Relaxed structures: Al3NiPt

In Al3NiPt, every Pt atom was replaced by Co, Ru or Rh. Each began in the structure of Al3NiPt, and the atoms and the lattice relaxed within its symmetry.

Al3NiPt (P3m1), relaxed in LDA (VASP):
{"group": "P3m1", "cell": {"a": 4.081, "c": 5.012}, "sites": [["Al", "1a", 0, 0, 0.9792], ["Al", "1b", "1/3", "2/3", 0.6527], ["Al", "1c", "2/3", "1/3", 0.3636], ["Ni", "1c", "2/3", "1/3", 0.8483], ["Pt", "1b", "1/3", "2/3", 0.1562]]}

Al3NiPt (P3m1), relaxed in rSCAN (VASP):
{"group": "P3m1", "cell": {"a": 4.109, "c": 5.041}, "sites": [["Al", "1a", 0, 0, 0.9801], ["Al", "1b", "1/3", "2/3", 0.6525], ["Al", "1c", "2/3", "1/3", 0.3631], ["Ni", "1c", "2/3", "1/3", 0.8476], ["Pt", "1b", "1/3", "2/3", 0.1568]]}

Al3NiPt (P3m1), relaxed in MS0 (VASP):
{"group": "P3m1", "cell": {"a": 4.109, "c": 5.03}, "sites": [["Al", "1a", 0, 0, 0.9832], ["Al", "1b", "1/3", "2/3", 0.6514], ["Al", "1c", "2/3", "1/3", 0.3614], ["Ni", "1c", "2/3", "1/3", 0.8501], ["Pt", "1b", "1/3", "2/3", 0.1538]]}

Al3CoNi (P3m1), relaxed in PBEsol (our DFT code):
{"group": "P3m1", "cell": {"a": 3.988, "c": 4.863}, "sites": [["Al", "1a", 0, 0, 0.011], ["Al", "1b", "1/3", "2/3", 0.6436], ["Al", "1c", "2/3", "1/3", 0.3499], ["Co", "1b", "1/3", "2/3", 0.1424], ["Ni", "1c", "2/3", "1/3", 0.8531]]}

Al3CoNi (P3m1), relaxed in LDA (VASP):
{"group": "P3m1", "cell": {"a": 3.955, "c": 4.825}, "sites": [["Al", "1a", 0, 0, 0.0108], ["Al", "1b", "1/3", "2/3", 0.6442], ["Al", "1c", "2/3", "1/3", 0.3495], ["Co", "1b", "1/3", "2/3", 0.143], ["Ni", "1c", "2/3", "1/3", 0.8525]]}

Al3CoNi (P3m1), relaxed in rSCAN (VASP):
{"group": "P3m1", "cell": {"a": 3.984, "c": 4.857}, "sites": [["Al", "1a", 0, 0, 0.0115], ["Al", "1b", "1/3", "2/3", 0.6438], ["Al", "1c", "2/3", "1/3", 0.3494], ["Co", "1b", "1/3", "2/3", 0.1428], ["Ni", "1c", "2/3", "1/3", 0.8526]]}

Al3CoNi (P3m1), relaxed in MS0 (VASP):
{"group": "P3m1", "cell": {"a": 3.982, "c": 4.865}, "sites": [["Al", "1a", 0, 0, 0.0096], ["Al", "1b", "1/3", "2/3", 0.6439], ["Al", "1c", "2/3", "1/3", 0.3499], ["Co", "1b", "1/3", "2/3", 0.1426], ["Ni", "1c", "2/3", "1/3", 0.8541]]}

Al3CoNi (P3m1), relaxed in HSE06 (our DFT code):
{"group": "P3m1", "cell": {"a": 3.98, "c": 4.86}, "sites": [["Al", "1a", 0, 0, 0.0143], ["Al", "1b", "1/3", "2/3", 0.6439], ["Al", "1c", "2/3", "1/3", 0.3476], ["Co", "1b", "1/3", "2/3", 0.1422], ["Ni", "1c", "2/3", "1/3", 0.852]]}

Al3NiRu (P3m1), relaxed in r2SCAN (our DFT code):
{"group": "P3m1", "cell": {"a": 4.087, "c": 5.028}, "sites": [["Al", "1a", 0, 0, 0.9926], ["Al", "1b", "1/3", "2/3", 0.6473], ["Al", "1c", "2/3", "1/3", 0.3583], ["Ni", "1c", "2/3", "1/3", 0.8526], ["Ru", "1b", "1/3", "2/3", 0.1492]]}

Al3NiRu (P3m1), relaxed in PBEsol (our DFT code):
{"group": "P3m1", "cell": {"a": 4.08, "c": 5.021}, "sites": [["Al", "1a", 0, 0, 0.9924], ["Al", "1b", "1/3", "2/3", 0.6468], ["Al", "1c", "2/3", "1/3", 0.3588], ["Ni", "1c", "2/3", "1/3", 0.8535], ["Ru", "1b", "1/3", "2/3", 0.1485]]}

Al3NiRu (P3m1), relaxed in LDA (VASP):
{"group": "P3m1", "cell": {"a": 4.051, "c": 4.994}, "sites": [["Al", "1a", 0, 0, 0.9906], ["Al", "1b", "1/3", "2/3", 0.6476], ["Al", "1c", "2/3", "1/3", 0.3593], ["Ni", "1c", "2/3", "1/3", 0.8531], ["Ru", "1b", "1/3", "2/3", 0.1493]]}

Al3NiRu (P3m1), relaxed in rSCAN (VASP):
{"group": "P3m1", "cell": {"a": 4.08, "c": 5.024}, "sites": [["Al", "1a", 0, 0, 0.9924], ["Al", "1b", "1/3", "2/3", 0.6473], ["Al", "1c", "2/3", "1/3", 0.3588], ["Ni", "1c", "2/3", "1/3", 0.852], ["Ru", "1b", "1/3", "2/3", 0.1494]]}

Al3NiRu (P3m1), relaxed in MS0 (VASP):
{"group": "P3m1", "cell": {"a": 4.083, "c": 5.021}, "sites": [["Al", "1a", 0, 0, 0.9914], ["Al", "1b", "1/3", "2/3", 0.6471], ["Al", "1c", "2/3", "1/3", 0.3581], ["Ni", "1c", "2/3", "1/3", 0.8547], ["Ru", "1b", "1/3", "2/3", 0.1487]]}

Al3NiRu (P3m1), relaxed in HSE06 (our DFT code):
{"group": "P3m1", "cell": {"a": 4.084, "c": 5.009}, "sites": [["Al", "1a", 0, 0, 0.9956], ["Al", "1b", "1/3", "2/3", 0.6479], ["Al", "1c", "2/3", "1/3", 0.3544], ["Ni", "1c", "2/3", "1/3", 0.8521], ["Ru", "1b", "1/3", "2/3", 0.1501]]}

Al3NiRh (P3m1), relaxed in r2SCAN (our DFT code):
{"group": "P3m1", "cell": {"a": 4.082, "c": 5.017}, "sites": [["Al", "1a", 0, 0, 0.9947], ["Al", "1b", "1/3", "2/3", 0.6484], ["Al", "1c", "2/3", "1/3", 0.3582], ["Ni", "1c", "2/3", "1/3", 0.8484], ["Rh", "1b", "1/3", "2/3", 0.1502]]}

Al3NiRh (P3m1), relaxed in LDA (VASP):
{"group": "P3m1", "cell": {"a": 4.046, "c": 4.981}, "sites": [["Al", "1a", 0, 0, 0.9932], ["Al", "1b", "1/3", "2/3", 0.6486], ["Al", "1c", "2/3", "1/3", 0.3591], ["Ni", "1c", "2/3", "1/3", 0.849], ["Rh", "1b", "1/3", "2/3", 0.1501]]}

Al3NiRh (P3m1), relaxed in rSCAN (VASP):
{"group": "P3m1", "cell": {"a": 4.076, "c": 5.013}, "sites": [["Al", "1a", 0, 0, 0.9944], ["Al", "1b", "1/3", "2/3", 0.6483], ["Al", "1c", "2/3", "1/3", 0.3588], ["Ni", "1c", "2/3", "1/3", 0.8483], ["Rh", "1b", "1/3", "2/3", 0.1502]]}

Al3NiRh (P3m1), relaxed in MS0 (VASP):
{"group": "P3m1", "cell": {"a": 4.077, "c": 5.012}, "sites": [["Al", "1a", 0, 0, 0.9938], ["Al", "1b", "1/3", "2/3", 0.6483], ["Al", "1c", "2/3", "1/3", 0.3581], ["Ni", "1c", "2/3", "1/3", 0.8504], ["Rh", "1b", "1/3", "2/3", 0.1494]]}

Al3NiRh (P3m1), relaxed in HSE06 (our DFT code):
{"group": "P3m1", "cell": {"a": 4.077, "c": 5.014}, "sites": [["Al", "1a", 0, 0, 0.9982], ["Al", "1b", "1/3", "2/3", 0.6478], ["Al", "1c", "2/3", "1/3", 0.3569], ["Ni", "1c", "2/3", "1/3", 0.8484], ["Rh", "1b", "1/3", "2/3", 0.1487]]}

Al3CoNi (P3m1), held on the lattice of Al3NiPt, relaxed in r2SCAN (our DFT code):
{"group": "P3m1", "cell": {"a": 4.114, "c": 5.045}, "sites": [["Al", "1a", 0, 0, 0.0126], ["Al", "1b", "1/3", "2/3", 0.6458], ["Al", "1c", "2/3", "1/3", 0.3463], ["Co", "1b", "1/3", "2/3", 0.141], ["Ni", "1c", "2/3", "1/3", 0.8544]]}

Al3CoNi (P3m1), held on the lattice of Al3NiPt, relaxed in PBEsol (our DFT code):
{"group": "P3m1", "cell": {"a": 4.109, "c": 5.04}, "sites": [["Al", "1a", 0, 0, 0.0122], ["Al", "1b", "1/3", "2/3", 0.6454], ["Al", "1c", "2/3", "1/3", 0.347], ["Co", "1b", "1/3", "2/3", 0.1407], ["Ni", "1c", "2/3", "1/3", 0.8548]]}

Al3CoNi (P3m1), held on the lattice of Al3NiPt, relaxed in LDA (VASP):
{"group": "P3m1", "cell": {"a": 4.081, "c": 5.011}, "sites": [["Al", "1a", 0, 0, 0.0121], ["Al", "1b", "1/3", "2/3", 0.6463], ["Al", "1c", "2/3", "1/3", 0.3461], ["Co", "1b", "1/3", "2/3", 0.1411], ["Ni", "1c", "2/3", "1/3", 0.8543]]}

Al3CoNi (P3m1), held on the lattice of Al3NiPt, relaxed in rSCAN (VASP):
{"group": "P3m1", "cell": {"a": 4.109, "c": 5.041}, "sites": [["Al", "1a", 0, 0, 0.013], ["Al", "1b", "1/3", "2/3", 0.6457], ["Al", "1c", "2/3", "1/3", 0.3463], ["Co", "1b", "1/3", "2/3", 0.141], ["Ni", "1c", "2/3", "1/3", 0.8541]]}

Al3CoNi (P3m1), held on the lattice of Al3NiPt, relaxed in MS0 (VASP):
{"group": "P3m1", "cell": {"a": 4.109, "c": 5.029}, "sites": [["Al", "1a", 0, 0, 0.0109], ["Al", "1b", "1/3", "2/3", 0.6456], ["Al", "1c", "2/3", "1/3", 0.3472], ["Co", "1b", "1/3", "2/3", 0.1405], ["Ni", "1c", "2/3", "1/3", 0.8558]]}

Al3CoNi (P3m1), held on the lattice of Al3NiPt, relaxed in HSE06 (our DFT code):
{"group": "P3m1", "cell": {"a": 4.114, "c": 5.04}, "sites": [["Al", "1a", 0, 0, 0.0162], ["Al", "1b", "1/3", "2/3", 0.6459], ["Al", "1c", "2/3", "1/3", 0.344], ["Co", "1b", "1/3", "2/3", 0.1401], ["Ni", "1c", "2/3", "1/3", 0.8538]]}
